Relaxed structures: Ba2TiRuO6

In Ba2TiRuO6, every Ba atom was replaced by Ca or Pb. Each began in the structure of Ba2TiRuO6, and the atoms and the lattice relaxed within its symmetry.

Pb2TiRuO6 (Fm-3m), held on the lattice of Ba2TiRuO6, spin-polarized, relaxed in PBE:
{"group": "Fm-3m", "cell": {"a": 8.043}, "sites": [["O", "24e", 0, 0, 0.2493], ["Pb", "8c", 0.25, 0.25, 0.25], ["Ru", "4b", 0, 0, 0.5], ["Ti", "4a", 0, 0, 0]]}
